Relaxed structures: Ti4CO

Films of Ti4CO with (110) faces were cut to different thicknesses. Each has the bulk's composition, and bare surfaces. Indices refer to the conventional cell of the ordered crystal (I41md). On the tetragonal axes of the simpler crystal in which C and O aren't told apart, (110) is of the type {100}. The in-plane lattice was held at the bulk's, and all atoms relaxed.

Ti4CO (I41md), relaxed in r2SCAN:
{"group": "I4_1md", "cell": {"a": 7.035, "c": 6.111}, "sites": [["C", "4a", 0, 0, 0.4935], ["O", "4a", 0, 0, 0.0031], ["Ti", "8b", 0, 0.203, 0.7508], ["Ti", "8b", 0, 0.2042, 0.2454]]}

Ti4CO (I41md), relaxed in PBEsol:
{"group": "I4_1md", "cell": {"a": 6.988, "c": 6.065}, "sites": [["C", "4a", 0, 0, 0.4939], ["O", "4a", 0, 0, 0.0028], ["Ti", "8b", 0, 0.2028, 0.7508], ["Ti", "8b", 0, 0.204, 0.2454]]}

The (110) surface of Ti4CO (I41md), 4.9 Å film, relaxed in r2SCAN:
12
Lattice="5.8378 0.0022 0 -2.6414 5.206 0 0 0 17.487" pbc="T T F"
Ti 2.718 2.048 6.909
Ti -1.563 4.456 6.863
O 2.801 0.083 7.381
C -1.274 2.591 7.404
Ti 4.788 0.61 8.157
Ti 0.555 3.288 8.255
Ti 1.876 0.685 9.233
Ti 3.468 3.213 9.33
O 1.481 2.686 10.106
C -2.595 5.194 10.083
Ti -0.242 1.853 10.624
Ti 1.397 4.651 10.578

The (110) surface of Ti4CO (I41md), 4.9 Å film, relaxed in PBEsol:
12
Lattice="5.7975 0.0001 0 -2.6249 5.1692 0 0 0 17.487" pbc="T T F"
Ti 2.684 2.009 6.923
Ti -1.552 4.444 6.87
O 2.814 0.059 7.418
C -1.275 2.579 7.431
Ti 4.747 0.605 8.165
Ti 0.548 3.283 8.239
Ti 1.861 0.698 9.248
Ti 3.434 3.189 9.322
O 1.502 2.644 10.069
C -2.587 5.164 10.056
Ti -0.24 1.86 10.617
Ti 1.371 4.594 10.564

The (110) surface of Ti4CO (I41md), 7.4 Å film, relaxed in r2SCAN:
18
Lattice="5.8378 0.0022 0 -2.6414 5.206 0 0 0 19.9577" pbc="T T F"
Ti 2.773 1.965 6.814
Ti -1.525 4.47 6.804
O 2.866 0.031 7.338
C -1.246 2.585 7.339
Ti 4.752 0.641 8.228
Ti 0.538 3.295 8.24
Ti 1.84 0.681 9.151
Ti 3.459 3.269 9.187
C 0.015 0.024 9.979
O 1.597 2.602 9.979
Ti -0.226 1.949 10.806
Ti 1.349 4.564 10.771
Ti 2.695 1.971 11.718
Ti -1.58 4.527 11.73
C 2.869 0.06 12.619
O -1.27 2.569 12.62
Ti 0.497 3.362 13.144
Ti 4.676 0.665 13.154

The (110) surface of Ti4CO (I41md), 7.4 Å film, relaxed in PBEsol:
18
Lattice="5.7975 0.0001 0 -2.6249 5.1692 0 0 0 19.9577" pbc="T T F"
Ti 2.739 1.939 6.845
Ti -1.512 4.453 6.831
O 2.869 0.016 7.389
C -1.241 2.567 7.38
Ti 4.723 0.626 8.231
Ti 0.544 3.276 8.24
Ti 1.832 0.678 9.178
Ti 3.426 3.243 9.197
C 0.014 0.022 9.979
O 1.586 2.584 9.979
Ti -0.225 1.94 10.78
Ti 1.34 4.522 10.761
Ti 2.675 1.969 11.718
Ti -1.58 4.494 11.727
C 2.851 0.056 12.578
O -1.285 2.565 12.568
Ti 4.654 0.668 13.126
Ti 0.489 3.32 13.113

The (110) surface of Ti4CO (I41md), 9.9 Å film, relaxed in r2SCAN:
24
Lattice="5.8378 0.0022 0 -2.6414 5.206 0 0 0 22.4283" pbc="T T F"
Ti 2.751 1.961 6.783
Ti -1.527 4.487 6.764
O 2.862 0.03 7.315
C -1.264 2.597 7.29
Ti 4.695 0.681 8.26
Ti 0.477 3.324 8.279
Ti 1.814 0.694 9.101
Ti 3.423 3.301 9.109
C 0.003 0.039 9.943
O 1.588 2.601 9.943
Ti -0.182 1.925 10.826
Ti 1.41 4.514 10.81
Ti 2.737 1.926 11.603
Ti -1.509 4.513 11.618
C 2.922 0.04 12.485
O 4.507 2.602 12.485
Ti 4.733 0.695 13.327
Ti 0.505 3.3 13.319
Ti 3.396 3.325 14.149
Ti 1.777 0.68 14.168
O 5.781 0.031 15.113
C 1.655 2.598 15.138
Ti -0.168 1.96 15.645
Ti 1.392 4.488 15.665

The (110) surface of Ti4CO (I41md), 9.9 Å film, relaxed in PBEsol:
24
Lattice="5.7975 0.0001 0 -2.6249 5.1692 0 0 0 22.4283" pbc="T T F"
Ti 2.705 1.948 6.831
Ti -1.525 4.469 6.802
C -1.26 2.581 7.34
O 2.852 0.021 7.381
Ti 4.67 0.665 8.259
Ti 0.479 3.306 8.293
Ti 1.81 0.691 9.136
Ti 3.396 3.267 9.133
C 0.004 0.035 9.953
O 1.579 2.584 9.961
Ti -0.18 1.912 10.818
Ti 1.402 4.481 10.811
Ti 2.718 1.912 11.611
Ti -1.497 4.481 11.617
C 2.902 0.035 12.475
O 4.478 2.584 12.468
Ti 4.709 0.691 13.292
Ti 0.498 3.267 13.295
Ti 3.378 3.306 14.136
Ti 1.771 0.665 14.17
O 5.75 0.021 15.047
C 1.638 2.581 15.088
Ti -0.194 1.948 15.597
Ti 1.374 4.469 15.626
